LaTl5Te4 (C2/m)

The starting structure is a calculated one from the Alexandria database (agm006066040).

Structure relaxed by r2SCAN in the program VASP. Also run on that structure: the hybrid HSE06 (VASP). Relaxed separately: PBEsol (GPAW) and the machine-learned potential PET-MAD-S 1.6.

Computing times, on virtual CPUs of a shared Intel Xeon server
Method | k-points | One run
r2SCAN (VASP) | 6×3×6 | not given
r2SCAN (GPAW) | 6×3×6 | 63 min on 6 CPUs
PBEsol (GPAW) | 6×3×6 | 10 min on 8 CPUs
OFR2 (VASP) | 6×3×6 | not given
HSE06 (VASP) | 3×2×3 | not given
PET-MAD-S 1.6 | n/a | under 1 s on 1 CPU
One run is the wall time to compute the 10-atom cell from scratch, at fixed geometry with those k-points, plus any analysis of its bands, orbitals and charges, which differs between methods.

Spin-orbit coupling is left out of the properties listed below, though the crystal holds Te and Tl.

Monoclinic, C2/m (No. 12), with a = 20.821 Å, b = 4.680 Å, c = 8.204 Å, β = 106.2°
Te 4i (0.1368, 0, 0.815), 4i (0.5631, 0, 0.320)
La 2c (0, 0, 1/2)
Tl 2a (0, 0, 0), 4i (0.3038, 0, 0.383), 4i (0.6825, 0, 0.106)

At 0 K, PBEsol in the program VASP finds no imaginary vibration at the zone centre.

Property | Method and value
Band gap (eV) | r2SCAN gives 1.17, HSE06 gives 1.31, PBEsol gives 0.64
Formation energy (eV/atom) | r2SCAN gives −0.729, PBEsol gives −0.524, PET-MAD-S 1.6 gives −0.760
Volume per atom (Å³) | r2SCAN gives 38.38, PBEsol gives 35.62, PET-MAD-S 1.6 gives 38.61
Bulk modulus (GPa) | PET-MAD-S 1.6 gives 20
Harmonic-mean electron mass (m_e) | r2SCAN gives 0.426, PBEsol gives 0.321
Harmonic-mean hole mass (m_e) | r2SCAN gives 0.49, PBEsol gives 0.37
Shear modulus (GPa) | PET-MAD-S 1.6 gives 7
Debye temperature from elasticity (K) | PET-MAD-S 1.6 gives 97
Highest TO phonon at Γ (cm⁻¹) | PET-MAD-S 1.6 gives 122

In r2SCAN the gap is indirect; the valence edge is mainly Te p and Tl s; the conduction edge is mainly Tl p.